Relaxed structures: CaZnAsF

In CaZnAsF at 6 GPa, every As atom was replaced by P or Bi. Each began in the structure of CaZnAsF, and the atoms and the lattice relaxed at 6 GPa within its symmetry.

CaZnPF (P-6m2), at 6 GPa, relaxed in PBEsol:
{"group": "P-6m2", "cell": {"a": 4.714, "c": 4.31}, "sites": [["Ca", "1a", 0, 0, 0], ["F", "1b", 0, 0, 0.5], ["P", "1e", "2/3", "1/3", 0], ["Zn", "1f", "2/3", "1/3", 0.5]]}

CaZnBiF (P-6m2), at 6 GPa, relaxed in PBEsol:
{"group": "P-6m2", "cell": {"a": 5.115, "c": 4.708}, "sites": [["Bi", "1e", "2/3", "1/3", 0], ["Ca", "1a", 0, 0, 0], ["F", "1b", 0, 0, 0.5], ["Zn", "1f", "2/3", "1/3", 0.5]]}
